Crystal record: GdEuReC2 (Pnma)

The starting structure is that of Gd2ReC2 (Pnma), with the Gd on one of its sites replaced by Eu.

VASP relaxed the atoms and the lattice in PBE+U, with PBE PAW potentials (C, Eu, Gd, Re), a 520 eV cutoff, Gaussian smearing of 0.1 eV, U = 6 eV on Eu f, U = 6 eV on Gd f and 4×5×3 k-points along the computed cell's own vectors. The spins are collinear and spin–orbit coupling is left out, so no moment has an orbital part. An atom's moment is the part within a sphere round it, so the atoms' moments needn't add up to the cell's. In a test, a search of spin orders like the one below ended with antiparallel spins for three in four known antiferromagnets, and with parallel ones for seven in eight ferromagnets.

Computing times, on virtual CPUs of a shared Intel Xeon server
Method | k-points | Work | Runs | Total CPU time
PBE+U (VASP) | 4×5×3 | 1 cell of 20 atoms, relaxed | 6 | 58 h
A total includes any relaxation, mostly from another method's geometry, and further runs for band edges, spin states, other properties or references, whose cells and meshes can differ.

The PBE+U formation energy is against the pure elements, each relaxed by the same method, and has no fitted corrections. In a test on known compounds, such values lay typically 0.05 eV per atom from measured enthalpies, and over 0.18 in one case of ten. It doesn't show whether the crystal is stable against other compounds.

The crystal is orthorhombic, Pnma (No. 62), with a = 6.720 Å, b = 5.295 Å, c = 10.383 Å. These and the sites are of the conventional cell, and the computed one has 20 atoms.

Element | Site | Position | Spin moment in PBE+U (μB)
C | 4c | 0.0341, 1/4, 0.2422 | −0.02
C | 4c | 0.2215, 1/4, 0.5309 | −0.04
Eu | 4c | 0.3035, 1/4, 0.0440 | 6.66
Gd | 4c | 0.0347, 3/4, 0.2194 | 6.95
Re | 4c | 0.2721, 1/4, 0.3513 | −0.10

Property | Method and value
Net spin moment of the 20-atom cell | PBE+U gives 56.82 μB
Formation energy | PBE+U gives −0.083 eV/atom
Volume | PBE+U gives 18.47 Å³ per atom

In PBE+U the state given has parallel spins, and no gap or one of under 0.1 eV. Its spins started with sizes of 7 μB on Eu and 7 μB on Gd. The crystal was first relaxed from a start with parallel spins, and two other patterns of signs were then tried at that geometry. The first state is the one given. The nearest other had antiparallel spins that don't cancel, with a net moment of 42.75 μB for this cell, and lay 4 meV per atom of Eu or Gd above it. So small a difference leaves the true order open. The relaxation kept the symmetry of the atoms and their starting spins. Any distortions of under 0.02 Å were then averaged out.